Relaxed structures: PdPtGeSi

Biaxial strain was applied to PdPtGeSi in the (100) plane. Positive strain is tensile. Indices refer to the conventional cell of the ordered crystal (Pm). The atoms and the rest of the lattice relaxed, so that the only stress is the imposed one.

PdPtGeSi (Pm), -1.5% biaxial strain in the (100) plane, relaxed in PBE:
{"group": "Pm", "cell": {"a": 5.813, "b": 3.584, "c": 6.06, "beta": 90.49}, "sites": [["Ge", "1b", 0.3195, 0.5, 0.1677], ["Ge", "1b", 0.8139, 0.5, 0.8342], ["Pd", "1a", 0.0011, 0, 0.0648], ["Pd", "1b", 0.4979, 0.5, 0.5518], ["Pt", "1a", 0.4968, 0, 0.9341], ["Pt", "1b", 0.9992, 0.5, 0.4484], ["Si", "1a", 0.1818, 0, 0.668], ["Si", "1a", 0.6897, 0, 0.331]]}

PdPtGeSi (Pm), -3% biaxial strain in the (100) plane, relaxed in PBE:
{"group": "Pm", "cell": {"a": 5.914, "b": 3.53, "c": 5.968, "beta": 90.5}, "sites": [["Ge", "1b", 0.3182, 0.5, 0.1683], ["Ge", "1b", 0.8128, 0.5, 0.8336], ["Pd", "1a", 0.0033, 0, 0.0645], ["Pd", "1b", 0.4971, 0.5, 0.5516], ["Pt", "1a", 0.4986, 0, 0.9343], ["Pt", "1b", 0.9989, 0.5, 0.4486], ["Si", "1a", 0.1818, 0, 0.67], ["Si", "1a", 0.6894, 0, 0.3291]]}

PdPtGeSi (Pm), -4.5% biaxial strain in the (100) plane, relaxed in PBE:
{"group": "Pm", "cell": {"a": 5.875, "b": 3.475, "c": 6.039, "beta": 90.5}, "sites": [["Ge", "1b", 0.1669, 0.5, 0.1892], ["Ge", "1b", 0.8312, 0.5, 0.684], ["Pd", "1a", 0.9361, 0, 0.995], ["Pd", "1b", 0.4494, 0.5, 0.5029], ["Pt", "1a", 0.0654, 0, 0.5004], ["Pt", "1b", 0.5503, 0.5, 0.0008], ["Si", "1a", 0.3279, 0, 0.8175], ["Si", "1a", 0.6728, 0, 0.3103]]}

PdPtGeSi (Pm), -4.5% biaxial strain in the (100) plane, other dimensions held, relaxed in PBE:
{"group": "Pm", "cell": {"a": 5.718, "b": 3.475, "c": 5.875, "beta": 90.47}, "sites": [["Ge", "1b", 0.3221, 0.5, 0.1689], ["Ge", "1b", 0.8191, 0.5, 0.833], ["Pd", "1a", 0.0071, 0, 0.0653], ["Pd", "1b", 0.4916, 0.5, 0.5562], ["Pt", "1a", 0.5042, 0, 0.9336], ["Pt", "1b", 0.9925, 0.5, 0.4434], ["Si", "1a", 0.1791, 0, 0.6698], ["Si", "1a", 0.6843, 0, 0.3299]]}
